Crystal record: LiAlS2 (P63/mmc)

This crystal was derived from CuAlO2 (P63/mmc) by replacing O by S, then replacing Cu by Li.

How was it computed?
Structure relaxed by r2SCAN in our DFT code. Also run on that structure: G0W0@LDA (ABINIT). Relaxed separately: PBEsol (VASP).

Computing times, on virtual CPUs of a shared AMD EPYC server
Method | k-points | One run
r2SCAN (our DFT code) | 8×8×2 | 22 s on 1 CPU
PBEsol (VASP) | 8×8×2 | not given
r2SCAN+D4 (our DFT code) | 8×8×2 | 11 s on 1 CPU
mBEEF (VASP) | 8×8×2 | not given
PBE0 (VASP) | 5×5×1 | not given
HSE06 (VASP) | 5×5×1 | not given
G0W0@LDA (ABINIT) | 4×4×1 | not given
evGW@r2SCAN (VASP) | 4×4×1 | not given
RPA@r2SCAN (VASP) | n/a | not given
G0W0+BSE (VASP) | 11×11×3 | not given
One run is the wall time to compute the 8-atom cell from scratch, at fixed geometry with those k-points, plus any analysis of its bands, orbitals and charges, which differs between methods. The time of a method with +BSE in its name includes its semilocal bands and screening, but not the run whose gap it borrows. The RPA's time for a cell covers about twenty starts of its program, on the primitive cell and several k-meshes, which count as one run.

A machine-learned potential finds that this structure, once disturbed, distorts and gains at least 168 meV per atom. The G0W0@LDA gap is rough, as its k-mesh is coarse. The formation energy's elemental references include the S8 molecule.

What does the calculation predict?
Property | Method and value
Band gap (eV) | r2SCAN gives 2.41, G0W0@LDA gives 3.28, PBEsol gives 1.85
Formation energy (eV/atom) | r2SCAN gives −1.234, PBEsol gives −1.086
Volume per atom (Å³) | r2SCAN gives 19.48, PBEsol gives 19.23
Harmonic-mean electron mass (m_e) | r2SCAN gives 0.508, PBEsol gives 0.505

In r2SCAN the gap is indirect; the valence edge is mainly S p; the conduction edge is mainly Li p and Al s. evGW@r2SCAN tends to overestimate gaps. The self-consistent evGW@r2SCAN in the program VASP gives a band gap of 3.86 eV. Excitons were added by the Bethe-Salpeter equation (G0W0+BSE, in VASP), on r2SCAN bands moved rigidly to the gap of G0W0@LDA. In tests, such excitons' binding energies lay 10 to 90% above those of published calculations. The ions are held still. In a polar crystal their screening weakens the real binding, at times severalfold if it is well under 1 eV. The equation's k-mesh and limited bands can put its refractive index 5% off, or 10% near the absorption edge. Too narrow a borrowed gap puts the excitons too low by as much, and an index too high. In G0W0+BSE, the lowest direct exciton's binding energy is 0.36 eV and the mean refractive index at 589 nm is 2.35. The binding energy counts from the smallest direct gap, and that exciton is dark or weak.

What is known of its stability?
At 0 K, r2SCAN finds it unstable, with imaginary vibration at the zone centre (down to 155i cm⁻¹). The RPA's numerical error is about 5 meV per atom in a crystal with a clear gap and 15 in one without, or at times three times that, so it doesn't resolve smaller differences. In RPA@r2SCAN (VASP), at the r2SCAN geometry, this crystal's formation energy from the elements is −1.372 eV/atom.

Where are the atoms?
data_LiAlS2
_symmetry_space_group_name_H-M 'P63/mmc'
_symmetry_Int_Tables_number 194
_cell_length_a 3.563
_cell_length_b 3.563
_cell_length_c 14.181
_cell_angle_alpha 90
_cell_angle_beta 90
_cell_angle_gamma 120
loop_
_atom_site_label
_atom_site_fract_x
_atom_site_fract_y
_atom_site_fract_z
S1 0.3333 0.6667 0.0913
Al1 0 0 0
Li1 0.3333 0.6667 0.25